Relaxed structures: BaCu2O2

In BaCu2O2, a fraction x of the Ba atoms was replaced by Sr. Every composition used one cell of 10 atoms with 2 of these sites, and the atoms and the lattice relaxed.

BaCu2O2 (I41/amd), relaxed in PBEsol (VASP):
{"group": "I4_1/amd", "origin": 2, "cell": {"a": 5.671, "c": 9.973}, "sites": [["Ba", "4a", 0, 0.25, 0.875], ["Cu", "8d", 0, 0, 0.5], ["O", "8e", 0, 0.25, 0.1347]]}

BaCu2O2 (I41/amd), relaxed in LDA (ABINIT):
{"group": "I4_1/amd", "origin": 2, "cell": {"a": 5.603, "c": 9.9}, "sites": [["Ba", "4a", 0, 0.25, 0.875], ["Cu", "8d", 0, 0, 0.5], ["O", "8e", 0, 0.25, 0.1363]]}

BaCu2O2 (I41/amd), relaxed in LDA+U (SIESTA):
{"group": "I4_1/amd", "origin": 2, "cell": {"a": 5.551, "c": 10.052}, "sites": [["Ba", "4a", 0, 0.25, 0.875], ["Cu", "8d", 0, 0, 0.5], ["O", "8e", 0, 0.25, 0.1315]]}

BaSrCu4O4 (I-4m2), relaxed in PBEsol (VASP) (doubtful):
{"group": "I-4m2", "cell": {"a": 5.561, "c": 9.864}, "sites": [["Ba", "2c", 0, 0.5, 0.25], ["Cu", "8i", 0, 0.2548, 0.6355], ["O", "4e", 0, 0, 0.2465], ["O", "4f", 0, 0.5, 0.5121], ["Sr", "2a", 0, 0, 0]]}

BaSrCu4O4 (I-4m2), relaxed in LDA (ABINIT):
{"group": "I-4m2", "cell": {"a": 5.486, "c": 9.759}, "sites": [["Ba", "2c", 0, 0.5, 0.25], ["Cu", "8i", 0, 0.2568, 0.6385], ["O", "4e", 0, 0, 0.2454], ["O", "4f", 0, 0.5, 0.5146], ["Sr", "2a", 0, 0, 0]]}

BaSrCu4O4 (I-4m2), relaxed in LDA+U (SIESTA):
{"group": "I-4m2", "cell": {"a": 5.428, "c": 9.925}, "sites": [["Ba", "2c", 0, 0.5, 0.25], ["Cu", "8i", 0, 0.2568, 0.6373], ["O", "4e", 0, 0, 0.2418], ["O", "4f", 0, 0.5, 0.5092], ["Sr", "2a", 0, 0, 0]]}

SrCu2O2 (I41/amd), relaxed in LDA (ABINIT):
{"group": "I4_1/amd", "origin": 2, "cell": {"a": 5.324, "c": 9.656}, "sites": [["Cu", "8d", 0, 0, 0.5], ["O", "8e", 0, 0.25, 0.1236], ["Sr", "4a", 0, 0.25, 0.875]]}
